Relaxed structures: HfNb7C6Si2

The amount of W in HfNb7C6Si2 was varied, by putting it in place of one Nb atom (site 5 of 7) in cells of 64 and 16 atoms. In each cell the atoms and the lattice relaxed.

HfNb7C6Si2 (P3m1), relaxed in PBEsol:
{"group": "P3m1", "cell": {"a": 3.16, "c": 23.121}, "sites": [["C", "1a", 0, 0, 0.0033], ["C", "1a", 0, 0, 0.498], ["C", "1b", "1/3", "2/3", 0.6097], ["C", "1b", "1/3", "2/3", 0.8915], ["C", "1c", "2/3", "1/3", 0.1147], ["C", "1c", "2/3", "1/3", 0.3864], ["Hf", "1a", 0, 0, 0.8367], ["Nb", "1a", 0, 0, 0.1655], ["Nb", "1a", 0, 0, 0.3359], ["Nb", "1a", 0, 0, 0.6598], ["Nb", "1b", "1/3", "2/3", 0.0593], ["Nb", "1b", "1/3", "2/3", 0.4413], ["Nb", "1c", "2/3", "1/3", 0.5547], ["Nb", "1c", "2/3", "1/3", 0.9464], ["Si", "1b", "1/3", "2/3", 0.2507], ["Si", "1c", "2/3", "1/3", 0.7462]]}

HfNb7C6Si2 (P3m1), relaxed in r2SCAN+SOC:
{"group": "P3m1", "cell": {"a": 3.191, "c": 23.12}, "sites": [["C", "1a", 0, 0, 0.0036], ["C", "1a", 0, 0, 0.4977], ["C", "1b", "1/3", "2/3", 0.6099], ["C", "1b", "1/3", "2/3", 0.8911], ["C", "1c", "2/3", "1/3", 0.1155], ["C", "1c", "2/3", "1/3", 0.3856], ["Hf", "1a", 0, 0, 0.8363], ["Nb", "1a", 0, 0, 0.1668], ["Nb", "1a", 0, 0, 0.3346], ["Nb", "1a", 0, 0, 0.6604], ["Nb", "1b", "1/3", "2/3", 0.06], ["Nb", "1b", "1/3", "2/3", 0.4405], ["Nb", "1c", "2/3", "1/3", 0.5549], ["Nb", "1c", "2/3", "1/3", 0.9463], ["Si", "1b", "1/3", "2/3", 0.2507], ["Si", "1c", "2/3", "1/3", 0.7462]]}

HfNb7C6Si2 (P3m1), relaxed in HISS:
{"group": "P3m1", "cell": {"a": 3.163, "c": 22.966}, "sites": [["C", "1a", 0, 0, 0.0042], ["C", "1a", 0, 0, 0.4973], ["C", "1b", "1/3", "2/3", 0.6088], ["C", "1b", "1/3", "2/3", 0.8924], ["C", "1c", "2/3", "1/3", 0.1156], ["C", "1c", "2/3", "1/3", 0.3856], ["Hf", "1a", 0, 0, 0.8368], ["Nb", "1a", 0, 0, 0.1668], ["Nb", "1a", 0, 0, 0.3347], ["Nb", "1a", 0, 0, 0.6595], ["Nb", "1b", "1/3", "2/3", 0.0605], ["Nb", "1b", "1/3", "2/3", 0.4398], ["Nb", "1c", "2/3", "1/3", 0.5544], ["Nb", "1c", "2/3", "1/3", 0.9471], ["Si", "1b", "1/3", "2/3", 0.2508], ["Si", "1c", "2/3", "1/3", 0.7458]]}

HfNb7C6Si2 (P3m1), relaxed in HSE06:
{"group": "P3m1", "cell": {"a": 3.17, "c": 23.061}, "sites": [["C", "1a", 0, 0, 0.0041], ["C", "1a", 0, 0, 0.4973], ["C", "1b", "1/3", "2/3", 0.6089], ["C", "1b", "1/3", "2/3", 0.8923], ["C", "1c", "2/3", "1/3", 0.1155], ["C", "1c", "2/3", "1/3", 0.3857], ["Hf", "1a", 0, 0, 0.8368], ["Nb", "1a", 0, 0, 0.1665], ["Nb", "1a", 0, 0, 0.335], ["Nb", "1a", 0, 0, 0.6594], ["Nb", "1b", "1/3", "2/3", 0.0604], ["Nb", "1b", "1/3", "2/3", 0.44], ["Nb", "1c", "2/3", "1/3", 0.5545], ["Nb", "1c", "2/3", "1/3", 0.947], ["Si", "1b", "1/3", "2/3", 0.2508], ["Si", "1c", "2/3", "1/3", 0.7457]]}

W substituting for Nb (site 5 of 7) in HfNb7C6Si2 (P3m1), 3.57% W, relaxed in r2SCAN (doubtful: a reported test of magnetic order or of stability may not show what is said of it):
{"group": "P3m1", "cell": {"a": 6.367, "c": 23.168}, "sites": [["C", "1a", 0, 0, 0.0038], ["C", "1a", 0, 0, 0.4976], ["C", "1b", "1/3", "2/3", 0.1164], ["C", "1b", "1/3", "2/3", 0.3846], ["C", "1c", "2/3", "1/3", 0.6097], ["C", "1c", "2/3", "1/3", 0.8915], ["C", "3d", 0.001, 0.5005, 0.4978], ["C", "3d", 0.1665, 0.333, 0.6098], ["C", "3d", 0.1667, 0.3334, 0.8916], ["C", "3d", 0.3378, 0.1689, 0.1162], ["C", "3d", 0.3416, 0.1708, 0.3856], ["C", "3d", 0.5, 0.0001, 0.0039], ["Hf", "1a", 0, 0, 0.8365], ["Hf", "3d", 0.5001, 0.0001, 0.8366], ["Nb", "1a", 0, 0, 0.3406], ["Nb", "1a", 0, 0, 0.6607], ["Nb", "1b", "1/3", "2/3", 0.5553], ["Nb", "1b", "1/3", "2/3", 0.946], ["Nb", "1c", "2/3", "1/3", 0.0614], ["Nb", "1c", "2/3", "1/3", 0.4397], ["Nb", "3d", 0.0001, 0.5, 0.3327], ["Nb", "3d", 0.0006, 0.5003, 0.1681], ["Nb", "3d", 0.1679, 0.3359, 0.06], ["Nb", "3d", 0.1682, 0.3363, 0.4407], ["Nb", "3d", 0.3333, 0.1667, 0.5547], ["Nb", "3d", 0.3334, 0.1667, 0.9467], ["Nb", "3d", 0.5001, 0.0002, 0.6604], ["Si", "1b", "1/3", "2/3", 0.7464], ["Si", "1c", "2/3", "1/3", 0.2499], ["Si", "3d", 0.1403, 0.2806, 0.2493], ["Si", "3d", 0.3339, 0.167, 0.7464], ["W", "1a", 0, 0, 0.1588]]}

W substituting for Nb (site 5 of 7) in HfNb7C6Si2 (P3m1), 3.57% W, relaxed in PBEsol (doubtful: a reported test of magnetic order or of stability may not show what is said of it):
{"group": "P3m1", "cell": {"a": 6.313, "c": 23.115}, "sites": [["C", "1a", 0, 0, 0.0038], ["C", "1a", 0, 0, 0.4976], ["C", "1b", "1/3", "2/3", 0.1159], ["C", "1b", "1/3", "2/3", 0.385], ["C", "1c", "2/3", "1/3", 0.6093], ["C", "1c", "2/3", "1/3", 0.8919], ["C", "3d", 0.0007, 0.5004, 0.4978], ["C", "3d", 0.1665, 0.3331, 0.6095], ["C", "3d", 0.1667, 0.3334, 0.8919], ["C", "3d", 0.3369, 0.1685, 0.1157], ["C", "3d", 0.3402, 0.1701, 0.386], ["C", "3d", 0.5, 0.0001, 0.0039], ["Hf", "1a", 0, 0, 0.837], ["Hf", "3d", 0.5, 0.0001, 0.837], ["Nb", "1a", 0, 0, 0.3404], ["Nb", "1a", 0, 0, 0.6601], ["Nb", "1b", "1/3", "2/3", 0.5548], ["Nb", "1b", "1/3", "2/3", 0.9464], ["Nb", "1c", "2/3", "1/3", 0.061], ["Nb", "1c", "2/3", "1/3", 0.4403], ["Nb", "3d", 0, 0.5, 0.3336], ["Nb", "3d", 0.0006, 0.5003, 0.1672], ["Nb", "3d", 0.1678, 0.3356, 0.0598], ["Nb", "3d", 0.1679, 0.3357, 0.4409], ["Nb", "3d", 0.3333, 0.1666, 0.5544], ["Nb", "3d", 0.3334, 0.1667, 0.9469], ["Nb", "3d", 0.5001, 0.0002, 0.6599], ["Si", "1b", "1/3", "2/3", 0.7465], ["Si", "1c", "2/3", "1/3", 0.2499], ["Si", "3d", 0.1441, 0.2883, 0.2494], ["Si", "3d", 0.3337, 0.1668, 0.7465], ["W", "1a", 0, 0, 0.1591]]}

W substituting for Nb (site 5 of 7) in HfNb7C6Si2 (P3m1), 3.57% W, relaxed in r2SCAN+SOC (doubtful: a reported test of magnetic order or of stability may not show what is said of it):
{"group": "P3m1", "cell": {"a": 6.367, "c": 23.161}, "sites": [["C", "1a", 0, 0, 0.0038], ["C", "1a", 0, 0, 0.4977], ["C", "1b", "1/3", "2/3", 0.1164], ["C", "1b", "1/3", "2/3", 0.3846], ["C", "1c", "2/3", "1/3", 0.6097], ["C", "1c", "2/3", "1/3", 0.8914], ["C", "3d", 0.001, 0.5005, 0.4978], ["C", "3d", 0.1665, 0.333, 0.6099], ["C", "3d", 0.1667, 0.3334, 0.8914], ["C", "3d", 0.3376, 0.1688, 0.1161], ["C", "3d", 0.3415, 0.1708, 0.3856], ["C", "3d", 0.5, 0.0001, 0.0039], ["Hf", "1a", 0, 0, 0.8364], ["Hf", "3d", 0.5001, 0.0001, 0.8365], ["Nb", "1a", 0, 0, 0.3405], ["Nb", "1a", 0, 0, 0.6608], ["Nb", "1b", "1/3", "2/3", 0.5553], ["Nb", "1b", "1/3", "2/3", 0.9459], ["Nb", "1c", "2/3", "1/3", 0.0614], ["Nb", "1c", "2/3", "1/3", 0.4397], ["Nb", "3d", 0.0001, 0.5, 0.3327], ["Nb", "3d", 0.0006, 0.5003, 0.1681], ["Nb", "3d", 0.1679, 0.3358, 0.0599], ["Nb", "3d", 0.1682, 0.3363, 0.4407], ["Nb", "3d", 0.3333, 0.1667, 0.5547], ["Nb", "3d", 0.3333, 0.1667, 0.9467], ["Nb", "3d", 0.5001, 0.0002, 0.6605], ["Si", "1b", "1/3", "2/3", 0.7465], ["Si", "1c", "2/3", "1/3", 0.2499], ["Si", "3d", 0.1405, 0.2811, 0.2493], ["Si", "3d", 0.3339, 0.167, 0.7465], ["W", "1a", 0, 0, 0.1588]]}

W substituting for Nb (site 5 of 7) in HfNb7C6Si2 (P3m1), 3.57% W, relaxed in HISS (doubtful: a reported test of magnetic order or of stability may not show what is said of it):
{"group": "P3m1", "cell": {"a": 6.31, "c": 23.036}, "sites": [["C", "1a", 0, 0, 0.0042], ["C", "1a", 0, 0, 0.4973], ["C", "1b", "1/3", "2/3", 0.1161], ["C", "1b", "1/3", "2/3", 0.3851], ["C", "1c", "2/3", "1/3", 0.6088], ["C", "1c", "2/3", "1/3", 0.8925], ["C", "3d", 0.0008, 0.5004, 0.4976], ["C", "3d", 0.1665, 0.3329, 0.609], ["C", "3d", 0.1667, 0.3334, 0.8926], ["C", "3d", 0.3389, 0.1694, 0.116], ["C", "3d", 0.342, 0.171, 0.3858], ["C", "3d", 0.5001, 0.0002, 0.0042], ["Hf", "1a", 0, 0, 0.8367], ["Hf", "3d", 0.5001, 0.0001, 0.837], ["Nb", "1a", 0, 0, 0.3409], ["Nb", "1a", 0, 0, 0.6599], ["Nb", "1b", "1/3", "2/3", 0.5548], ["Nb", "1b", "1/3", "2/3", 0.9467], ["Nb", "1c", "2/3", "1/3", 0.0613], ["Nb", "1c", "2/3", "1/3", 0.4398], ["Nb", "3d", 0.0001, 0.5001, 0.1678], ["Nb", "3d", 0.1676, 0.3352, 0.0605], ["Nb", "3d", 0.1679, 0.3357, 0.4404], ["Nb", "3d", 0.3331, 0.1665, 0.9472], ["Nb", "3d", 0.3331, 0.1666, 0.5544], ["Nb", "3d", 0.5001, 0.0003, 0.3331], ["Nb", "3d", 0.5001, 0.0003, 0.6595], ["Si", "1b", "1/3", "2/3", 0.746], ["Si", "1c", "2/3", "1/3", 0.2499], ["Si", "3d", 0.14, 0.28, 0.2496], ["Si", "3d", 0.3346, 0.1673, 0.746], ["W", "1a", 0, 0, 0.1587]]}

W substituting for Nb (site 5 of 7) in HfNb7C6Si2 (P3m1), 3.57% W, relaxed in HSE06 (doubtful: a reported test of magnetic order or of stability may not show what is said of it):
{"group": "P3m1", "cell": {"a": 6.327, "c": 23.114}, "sites": [["C", "1a", 0, 0, 0.0042], ["C", "1a", 0, 0, 0.4973], ["C", "1b", "1/3", "2/3", 0.1162], ["C", "1b", "1/3", "2/3", 0.385], ["C", "1c", "2/3", "1/3", 0.6089], ["C", "1c", "2/3", "1/3", 0.8925], ["C", "3d", 0.0009, 0.5004, 0.4976], ["C", "3d", 0.1664, 0.3329, 0.6091], ["C", "3d", 0.1667, 0.3334, 0.8925], ["C", "3d", 0.3384, 0.1692, 0.116], ["C", "3d", 0.3414, 0.1707, 0.3859], ["C", "3d", 0.5001, 0.0002, 0.0042], ["Hf", "1a", 0, 0, 0.8369], ["Hf", "3d", 0.5001, 0.0001, 0.8371], ["Nb", "1a", 0, 0, 0.3409], ["Nb", "1a", 0, 0, 0.6597], ["Nb", "1b", "1/3", "2/3", 0.5549], ["Nb", "1b", "1/3", "2/3", 0.9465], ["Nb", "1c", "2/3", "1/3", 0.0614], ["Nb", "1c", "2/3", "1/3", 0.4397], ["Nb", "3d", 0.0001, 0.5001, 0.1676], ["Nb", "3d", 0.1677, 0.3354, 0.0604], ["Nb", "3d", 0.168, 0.3361, 0.4404], ["Nb", "3d", 0.3331, 0.1666, 0.9471], ["Nb", "3d", 0.3333, 0.1666, 0.5544], ["Nb", "3d", 0.5001, 0.0002, 0.3334], ["Nb", "3d", 0.5001, 0.0003, 0.6594], ["Si", "1b", "1/3", "2/3", 0.746], ["Si", "1c", "2/3", "1/3", 0.2499], ["Si", "3d", 0.1413, 0.2826, 0.2495], ["Si", "3d", 0.3343, 0.1672, 0.7459], ["W", "1a", 0, 0, 0.1587]]}

W substituting for Nb (site 5 of 7) in HfNb7C6Si2 (P3m1), 14.3% W, relaxed in r2SCAN:
16
Lattice="3.188 0 0 -1.594 2.7609 0 0 0 22.9095" pbc="T T T"
C 0 0 0.157
Nb 0 1.841 1.469
C 1.594 0.92 2.765
W 0 0 3.842
Si 0 1.841 5.645
Nb 0 0 7.575
C 1.594 0.92 8.76
Nb 0 1.841 10.025
C 0 0 11.352
Nb 1.594 0.92 12.673
C 0 1.841 13.947
Nb 0 0 15.114
Si 1.594 0.92 17.105
Hf 0 0 19.194
C 0 1.841 20.466
Nb 1.594 0.92 21.732

W substituting for Nb (site 5 of 7) in HfNb7C6Si2 (P3m1), 14.3% W, relaxed in PBEsol:
16
Lattice="3.1579 0 0 -1.5789 2.7348 0 0 0 22.9155" pbc="T T T"
C 0 0 0.143
Nb 0 1.823 1.443
C 1.579 0.912 2.74
W 0 0 3.809
Si 0 1.823 5.652
Nb 0 0 7.614
C 1.579 0.912 8.785
Nb 0 1.823 10.053
C 0 0 11.368
Nb 1.579 0.912 12.679
C 0 1.823 13.949
Nb 0 0 15.112
Si 1.579 0.912 17.111
Hf 0 0 19.204
C 0 1.823 20.471
Nb 1.579 0.912 21.733

W substituting for Nb (site 5 of 7) in HfNb7C6Si2 (P3m1), 14.3% W, relaxed in r2SCAN+SOC:
16
Lattice="3.1873 0 0 -1.5936 2.7603 0 0 0 22.9115" pbc="T T T"
C 0 0 0.155
Nb 0 1.84 1.467
C 1.594 0.92 2.763
W 0 0 3.84
Si 0 1.84 5.645
Nb 0 0 7.577
C 1.594 0.92 8.763
Nb 0 1.84 10.028
C 0 0 11.354
Nb 1.594 0.92 12.676
C 0 1.84 13.95
Nb 0 0 15.118
Si 1.594 0.92 17.109
Hf 0 0 19.195
C 0 1.84 20.464
Nb 1.594 0.92 21.732

W substituting for Nb (site 5 of 7) in HfNb7C6Si2 (P3m1), 14.3% W, relaxed in HISS:
16
Lattice="3.1611 0 0 -1.5806 2.7376 0 0 0 22.7487" pbc="T T T"
C 0 0 0.172
Nb 0 1.825 1.47
C 1.581 0.913 2.742
W 0 0 3.825
Si 0 1.825 5.61
Nb 0 0 7.521
C 1.581 0.913 8.7
Nb 0 1.825 9.942
C 0 0 11.257
Nb 1.581 0.913 12.577
C 0 1.825 13.826
Nb 0 0 14.983
Si 1.581 0.913 16.974
Hf 0 0 19.074
C 0 1.825 20.347
Nb 1.581 0.913 21.594

W substituting for Nb (site 5 of 7) in HfNb7C6Si2 (P3m1), 14.3% W, relaxed in HSE06:
16
Lattice="3.1694 0 0 -1.5847 2.7448 0 0 0 22.8334" pbc="T T T"
C 0 0 0.168
Nb 0 1.83 1.471
C 1.585 0.915 2.751
W 0 0 3.833
Si 0 1.83 5.632
Nb 0 0 7.556
C 1.585 0.915 8.735
Nb 0 1.83 9.983
C 0 0 11.304
Nb 1.585 0.915 12.627
C 0 1.83 13.882
Nb 0 0 15.041
Si 1.585 0.915 17.036
Hf 0 0 19.143
C 0 1.83 20.419
Nb 1.585 0.915 21.671
